Tetragonal Sr2CaSnO from first principles

Sr2CaSnO was derived from Sr3SnO (Pm-3m) by replacing 33.3% of the Sr by Pb in an ordered pattern, then replacing Pb by Ca.

Method
VASP relaxed the cell in r2SCAN, with PBE PAW potentials (O, Ca_sv, Sr_sv, Sn_d), a 520 eV cutoff, Gaussian smearing of 0.02 eV. A copy was also relaxed with PBEsol (VASP), the machine-learned potential MACE-MPA-0+D3(BJ) and MS1 (VASP).

Computing times, on virtual CPUs of a shared Intel Xeon server
Method | k-points | One run
r2SCAN (VASP) | 5×5×5 | not given
r2SCAN (GPAW) | 5×5×5 | 2.5 min on 4 CPUs
PBEsol (VASP) | 5×5×5 | not given
MS1 (VASP) | 5×5×5 | not given
LAK (VASP) | 5×5×5 | not given
SOGGA11-X (VASP) | 3×3×3 | not given
HSE06 (VASP) | 3×3×3 | not given
MACE-MPA-0+D3(BJ) | n/a | under 1 s on 1 CPU
One run is the wall time to compute the 5-atom cell from scratch, at fixed geometry with those k-points, plus any analysis of its bands, orbitals and charges, which differs between methods. Semilocal runs correct the energies, forces and stresses of SOGGA11-X (VASP) and HSE06 (VASP) for a coarse k-mesh, and a single run's time leaves them out.

MS1 is a meta-GGA “made simple”, with one fitted parameter.

Structure
The crystal is tetragonal (P4/mmm). Its primitive cell in POSCAR format:
Sr2CaSnO
1.0
4.9251 0 0
0 5.1154 0
0 0 5.1154
O Ca Sr Sn
1 1 2 1
Direct
0.5 0.5 0.5
0 0.5 0.5
0.5 0 0.5
0.5 0.5 0
0 0 0

Stability
At 0 K, PBEsol finds no imaginary vibration at the zone centre.

Properties
Formation energy (eV/atom): r2SCAN gives −1.724, PBEsol gives −1.608, MACE-MPA-0+D3(BJ) gives −1.695, MS1 gives −1.569
Volume per atom (Å³): r2SCAN gives 25.78, PBEsol gives 25.00, MACE-MPA-0+D3(BJ) gives 25.02, MS1 gives 26.22
Bulk modulus (GPa): PBEsol gives 52, MACE-MPA-0+D3(BJ) gives 55
Shear modulus (GPa): PBEsol gives 41, MACE-MPA-0+D3(BJ) gives 42
Debye temperature from elasticity (K): PBEsol gives 332, MACE-MPA-0+D3(BJ) gives 338
Highest TO phonon at Γ (cm⁻¹): PBEsol gives 281, MACE-MPA-0+D3(BJ) gives 265

It has no band gap in r2SCAN.